Relaxed structures: Sr2Ag2PBi

Superlattices of Sr2Ag2PBi and Sr2Ag2AsBi were built with (0001) interfaces. Each has n planes of P and then n of As, and n was varied. Each stands free: its atoms and lattice relaxed, so the two kinds of layer share one in-plane lattice. The two pure crystals are given unstrained, in the same structure.

Sr2Ag2PBi (P3m1), relaxed in OFR2 (VASP):
{"group": "P3m1", "cell": {"a": 4.642, "c": 8.403}, "sites": [["Ag", "1a", 0, 0, 0.7212], ["Ag", "1c", "2/3", "1/3", 0.2326], ["Bi", "1c", "2/3", "1/3", 0.7439], ["P", "1a", 0, 0, 0.2389], ["Sr", "1b", "1/3", "2/3", 0.0003], ["Sr", "1b", "1/3", "2/3", 0.4696]]}

Sr4Ag4AsPBi2 (P3m1), 1 + 1 superlattice, relaxed in r2SCAN (VASP):
{"group": "P3m1", "cell": {"a": 4.71, "c": 17.069}, "sites": [["Ag", "1b", "1/3", "2/3", 0.3634], ["Ag", "1b", "1/3", "2/3", 0.8617], ["Ag", "1c", "2/3", "1/3", 0.1165], ["Ag", "1c", "2/3", "1/3", 0.6167], ["As", "1b", "1/3", "2/3", 0.1188], ["Bi", "1c", "2/3", "1/3", 0.3723], ["Bi", "1c", "2/3", "1/3", 0.8687], ["P", "1b", "1/3", "2/3", 0.6187], ["Sr", "1a", 0, 0, 0.2369], ["Sr", "1a", 0, 0, 0.5011], ["Sr", "1a", 0, 0, 0.7338], ["Sr", "1a", 0, 0, 0.998]]}

Sr4Ag4AsPBi2 (P3m1), 1 + 1 superlattice, relaxed in OFR2 (VASP):
{"group": "P3m1", "cell": {"a": 4.666, "c": 16.841}, "sites": [["Ag", "1b", "1/3", "2/3", 0.3611], ["Ag", "1b", "1/3", "2/3", 0.8593], ["Ag", "1c", "2/3", "1/3", 0.1157], ["Ag", "1c", "2/3", "1/3", 0.6161], ["As", "1b", "1/3", "2/3", 0.1199], ["Bi", "1c", "2/3", "1/3", 0.3741], ["Bi", "1c", "2/3", "1/3", 0.8705], ["P", "1b", "1/3", "2/3", 0.6198], ["Sr", "1a", 0, 0, 0.2369], ["Sr", "1a", 0, 0, 0.5011], ["Sr", "1a", 0, 0, 0.7339], ["Sr", "1a", 0, 0, 0.998]]}

Sr4Ag4AsPBi2 (P3m1), 2 + 2 superlattice, relaxed in PBEsol (VASP):
{"group": "P3m1", "cell": {"a": 4.661, "c": 33.451}, "sites": [["Ag", "1b", "1/3", "2/3", 0.1771], ["Ag", "1b", "1/3", "2/3", 0.4287], ["Ag", "1b", "1/3", "2/3", 0.6774], ["Ag", "1b", "1/3", "2/3", 0.9258], ["Ag", "1c", "2/3", "1/3", 0.0562], ["Ag", "1c", "2/3", "1/3", 0.3079], ["Ag", "1c", "2/3", "1/3", 0.5583], ["Ag", "1c", "2/3", "1/3", 0.8066], ["As", "1b", "1/3", "2/3", 0.0606], ["As", "1b", "1/3", "2/3", 0.3123], ["Bi", "1c", "2/3", "1/3", 0.1882], ["Bi", "1c", "2/3", "1/3", 0.4398], ["Bi", "1c", "2/3", "1/3", 0.6881], ["Bi", "1c", "2/3", "1/3", 0.9365], ["P", "1b", "1/3", "2/3", 0.562], ["P", "1b", "1/3", "2/3", 0.8104], ["Sr", "1a", 0, 0, 0.1175], ["Sr", "1a", 0, 0, 0.2502], ["Sr", "1a", 0, 0, 0.3692], ["Sr", "1a", 0, 0, 0.5018], ["Sr", "1a", 0, 0, 0.6176], ["Sr", "1a", 0, 0, 0.7501], ["Sr", "1a", 0, 0, 0.8659], ["Sr", "1a", 0, 0, 0.9985]]}

Sr2Ag2AsBi (P3m1), relaxed in OFR2 (VASP):
{"group": "P3m1", "cell": {"a": 4.689, "c": 8.444}, "sites": [["Ag", "1a", 0, 0, 0.7259], ["Ag", "1c", "2/3", "1/3", 0.2325], ["As", "1a", 0, 0, 0.2379], ["Bi", "1c", "2/3", "1/3", 0.7406], ["Sr", "1b", "1/3", "2/3", 0.4727], ["Sr", "1b", "1/3", "2/3", 0.9969]]}
